Relaxed structures: Sb2SSeTe

Sheets with different numbers of (0001) layers were taken from layered Sb2SSeTe, stacked as in the bulk. Indices refer to the conventional cell of the ordered crystal (R3m). Each sheet stands free in vacuum, and its atoms and in-plane lattice relaxed.

A sheet of Sb2SSeTe (R3m), 1 layer, relaxed in PBE+D3 (SIESTA):
5
Lattice="4.1167 0 0 -2.0584 3.5652 0 0 0 19.8545" pbc="T T F"
Te 2.058 1.188 6.451
Sb 0 2.377 8.277
Se 0 0 10.15
Sb 2.058 1.188 12.054
S 0 2.377 13.403

A sheet of Sb2SSeTe (R3m), 2 layers, relaxed in PBE+D3 (SIESTA):
10
Lattice="4.1278 0 0 -2.0639 3.5748 0 0 0 29.257" pbc="T T F"
Te 2.064 1.192 6.373
Sb 0 2.383 8.193
Se 0 0 10.064
Sb 2.064 1.192 11.948
S 0 2.383 13.301
Te 0 0 15.957
Sb 2.064 1.192 17.774
Se 0 2.383 19.644
Sb 0 0 21.544
S 2.064 1.192 22.884
